Relaxed structures: PtSe2

Biaxial strain was applied to PtSe2 in the (0001) plane. Positive strain is tensile. The atoms and the rest of the lattice relaxed, so that the only stress is the imposed one.

PtSe2 (P-3m1), +1.5% biaxial strain in the (0001) plane, relaxed in PBE+D3(BJ) (VASP):
{"group": "P-3m1", "cell": {"a": 3.828, "c": 4.723}, "sites": [["Pt", "1a", 0, 0, 0], ["Se", "2d", "1/3", "2/3", 0.2646]]}
